WReP4 (Cm)

WReP4 was modelled from WMoP4 (Cm; itself made from MoP2 by substitution) by replacing Mo by Re.

Method
VASP relaxed the cell in r2SCAN, with PBE PAW potentials (P, W_sv, Re), a 450 eV cutoff, Gaussian smearing of 0.1 eV. A copy was also relaxed with PBE (VASP) and the machine-learned potential MACE-MPA-0.

Computing times, on virtual CPUs of a shared server
Method | k-points | One run
r2SCAN (VASP) | 12×12×8 | not given
r2SCAN (GPAW) | 12×12×8 | 12 min on 8 CPUs
PBE (VASP) | 12×12×8 | not given
r2SCAN+rVV10 (VASP) | 12×12×8 | not given
MACE-MPA-0 | n/a | under 1 s on 1 CPU
One run is the wall time to compute the 6-atom cell from scratch, at fixed geometry with those k-points, plus any analysis of its bands, orbitals and charges, which differs between methods.

The density of states is a broadened average over interpolated bands, and can be 20% or more from the value at the Fermi level itself. The formation energy's elemental references include orthorhombic P.

Structure
The crystal is monoclinic, Cm (No. 8), with a = 11.116 Å, b = 3.126 Å, c = 5.040 Å, β = 91.4°. Its sites are P 2a (0.4334, 0, 0.625), 2a (0.5672, 0, 0.116), 2a (0.6980, 0, 0.801), 2a (0.2995, 0, 0.308); Re 2a (0.0989, 0, 0.491); W 2a (0.9029, 0, 0.008).

Stability
At 0 K, MACE-MPA-0 finds no imaginary vibration in a supercell of 48 atoms.

Properties
Method | Formation energy (eV/atom) | Volume per atom (Å³) | Bulk modulus (GPa) | Density of states within 0.4 eV of E_F (states/eV per atom)
r2SCAN | −0.329 | 14.59 | n/a | 0.28
PBE | −0.320 | 14.72 | n/a | 0.34
MACE-MPA-0 | −0.340 | 14.31 | 211 | n/a

It has no band gap in r2SCAN, and the states at the Fermi level are mainly Re d, W d and P p.